Relaxed structures: GeZnSSe

Hydrostatic pressure was applied to GeZnSSe. The atoms and the lattice relaxed at each pressure.

GeZnSSe (P-6m2), unstable to distortion according to a learned potential, relaxed in LDA (GPAW):
{"group": "P-6m2", "cell": {"a": 3.728, "c": 16.31}, "sites": [["Ge", "2g", 0, 0, 0.1082], ["S", "2g", 0, 0, 0.3856], ["Se", "2h", "1/3", "2/3", 0.1932], ["Zn", "2h", "1/3", "2/3", 0.3624]]}

GeZnSSe (P-6m2), at 1.5 GPa, relaxed in rev-vdW-DF2 (VASP):
{"group": "P-6m2", "cell": {"a": 3.783, "c": 16.191}, "sites": [["Ge", "2g", 0, 0, 0.1065], ["S", "2g", 0, 0, 0.3907], ["Se", "2h", "1/3", "2/3", 0.1927], ["Zn", "2h", "1/3", "2/3", 0.3668]]}

GeZnSSe (P-6m2), at 1.5 GPa, relaxed in LDA (GPAW):
{"group": "P-6m2", "cell": {"a": 3.701, "c": 15.738}, "sites": [["Ge", "2g", 0, 0, 0.1062], ["S", "2g", 0, 0, 0.3911], ["Se", "2h", "1/3", "2/3", 0.1944], ["Zn", "2h", "1/3", "2/3", 0.3643]]}

GeZnSSe (P-6m2), at 3 GPa, relaxed in rev-vdW-DF2 (VASP):
{"group": "P-6m2", "cell": {"a": 3.753, "c": 15.79}, "sites": [["Ge", "2g", 0, 0, 0.1049], ["S", "2g", 0, 0, 0.3933], ["Se", "2h", "1/3", "2/3", 0.1935], ["Zn", "2h", "1/3", "2/3", 0.3663]]}

GeZnSSe (P-6m2), at 3 GPa, relaxed in LDA (GPAW):
{"group": "P-6m2", "cell": {"a": 3.674, "c": 15.234}, "sites": [["Ge", "2g", 0, 0, 0.1029], ["S", "2g", 0, 0, 0.3951], ["Se", "2h", "1/3", "2/3", 0.1942], ["Zn", "2h", "1/3", "2/3", 0.3633]]}

GeZnSSe (P-6m2), at 6 GPa, relaxed in rev-vdW-DF2 (VASP):
{"group": "P-6m2", "cell": {"a": 3.695, "c": 15.206}, "sites": [["Ge", "2g", 0, 0, 0.1012], ["S", "2g", 0, 0, 0.3983], ["Se", "2h", "1/3", "2/3", 0.1938], ["Zn", "2h", "1/3", "2/3", 0.3638]]}

GeZnSSe (P-6m2), at 6 GPa, relaxed in LDA (GPAW):
{"group": "P-6m2", "cell": {"a": 3.62, "c": 14.861}, "sites": [["Ge", "2g", 0, 0, 0.1003], ["S", "2g", 0, 0, 0.3996], ["Se", "2h", "1/3", "2/3", 0.1948], ["Zn", "2h", "1/3", "2/3", 0.3624]]}
